Relaxed structures: HfSiO4

One point defect at a time was put into strained HfSiO4: O vacancy; Hf vacancy; Si-on-Hf antisite. The perfect cell has 24 atoms. Its lattice was held, and the atoms relaxed.

HfSiO4 (I-4m2), under +1% of biaxial strain in the (001) plane (on the ordered crystal's own axes), relaxed in PBE (VASP):
{"group": "I-4m2", "cell": {"a": 5.888, "c": 8.117}, "sites": [["Hf", "2c", 0, 0.5, 0.25], ["O", "8i", 0, 0.2281, 0.3849], ["Si", "2b", 0, 0, 0.5]]}

A neutral O vacancy in HfSiO4 (I-4m2), under +1% of biaxial strain in the (001) plane (on the ordered crystal's own axes), 24-atom cell, relaxed in PBE (VASP):
23
Lattice="-5.888 -5.888 0 -5.888 5.888 0 0 5.888 -8.1169" pbc="T T T"
Si -8.792 8.814 -8.092
Si -2.984 8.814 -8.092
O -7.499 2.981 -7.185
O -4.277 2.981 -7.185
O -7.478 8.688 -7.076
O -4.298 8.688 -7.076
Hf -5.888 2.977 -6.073
Hf -5.888 8.686 -5.972
O -5.888 4.663 -5.086
O -5.888 1.309 -4.997
O -5.888 -1.457 -4.923
Si -5.888 6.141 -4.257
Si -5.888 -0.039 -4.043
O -7.235 6.052 -3.243
O -4.541 6.052 -3.243
O -7.244 -0.047 -3.109
O -4.532 -0.047 -3.109
Hf -8.892 -0.005 -2.052
Hf -2.884 -0.005 -2.052
O -8.997 -1.609 -0.906
O -2.779 -1.609 -0.906
O -8.828 1.587 -0.927
O -2.948 1.587 -0.927

A neutral Si-on-Hf antisite in HfSiO4 (I-4m2), under +1% of biaxial strain in the (001) plane (on the ordered crystal's own axes), 24-atom cell, relaxed in PBE (VASP):
{"group": "I-42m", "cell": {"a": 8.327, "c": 16.234}, "sites": [["Hf", "2b", 0, 0, 0.5], ["Hf", "4d", 0, 0.5, 0.25], ["O", "8i", 0.1175, 0.1175, 0.9419], ["O", "8i", 0.1456, 0.1456, 0.437], ["O", "16j", 0.1186, 0.3489, 0.8221], ["Si", "2a", 0, 0, 0], ["Si", "8i", 0.2338, 0.2338, 0.882]]}
